Relaxed structures: AgBiF4

In AgBiF4, every Ag atom was replaced by K, Cu, In or Au. Each began in the structure of AgBiF4, and the atoms and the lattice relaxed within its symmetry.

AgBiF4 (Cmmm), unstable to distortion according to a learned potential, relaxed in PBEsol:
{"group": "Cmmm", "cell": {"a": 7.461, "b": 7.816, "c": 3.714}, "sites": [["Ag", "2c", 0, 0.5, 0.5], ["Bi", "2a", 0, 0, 0], ["F", "4g", 0.2029, 0.5, 0], ["F", "4j", 0, 0.1779, 0.5]]}

AuBiF4 (Cmmm), unstable to distortion according to a learned potential, relaxed in PBEsol:
{"group": "Cmmm", "cell": {"a": 7.341, "b": 8.524, "c": 3.714}, "sites": [["Au", "2c", 0, 0.5, 0.5], ["Bi", "2a", 0, 0, 0], ["F", "4g", 0.1945, 0.5, 0], ["F", "4j", 0, 0.1609, 0.5]]}

KBiF4 (Cmmm), held on the lattice of AgBiF4, relaxed in PBEsol:
{"group": "Cmmm", "cell": {"a": 7.461, "b": 7.816, "c": 3.714}, "sites": [["Bi", "2a", 0, 0, 0], ["F", "4g", 0.2102, 0.5, 0], ["F", "4j", 0, 0.176, 0.5], ["K", "2c", 0, 0.5, 0.5]]}
